Ag12Sn2BiPb (I4/mmm)

Ag12Sn2BiPb was modelled from Ag6SnSb (P4/mmm) by replacing 50% of the Sb by Bi in an ordered pattern, then replacing Sb by Pb.

The geometry is from r2SCAN (VASP, 450 eV cutoff) under symmetry constraints. Values from PBEsol (VASP) and the machine-learned potential MACE-MPA-0 follow a separate relaxation.

Computing times, on virtual CPUs of a shared Intel Xeon server
Method | k-points | One run
r2SCAN (VASP) | 5×5×5 | not given
r2SCAN (GPAW) | 5×5×5 | 40 min on 8 CPUs
PBEsol (VASP) | 5×5×5 | not given
MACE-MPA-0 | n/a | under 1 s on 1 CPU
One run is the wall time to compute the 16-atom cell from scratch, at fixed geometry with those k-points, plus any analysis of its bands, orbitals and charges, which differs between methods.

The density of states is a broadened average over interpolated bands, and can be 20% or more from the value at the Fermi level itself. The k-mesh alone can make changes of about 3% in the density of states, so its trend here is hardly resolved.

The crystal is tetragonal, I4/mmm (No. 139), with a = 6.111 Å, c = 16.729 Å. Its sites are Ag 4d (0, 1/2, 1/4), 4c (0, 1/2, 0), 16m (0.250, 0.250, 0.1298); Sn 4e (0, 0, 0.2480); Bi 2b (0, 0, 1/2); Pb 2a (0, 0, 0).

At 0 K, MACE-MPA-0 finds no imaginary vibration in a supercell of 64 atoms. In r2SCAN it is unstable against its elements.

Property | Method and value
Formation energy (eV/atom) | r2SCAN gives 0.068, PBEsol gives 0.023, MACE-MPA-0 gives 0.024
Volume per atom (Å³) | r2SCAN gives 19.53, PBEsol gives 18.77, MACE-MPA-0 gives 20.39
Bulk modulus (GPa) | MACE-MPA-0 gives 62
Density of states within 0.4 eV of E_F (states/eV per atom) | r2SCAN gives 0.28, PBEsol gives 0.29

It has no band gap in r2SCAN.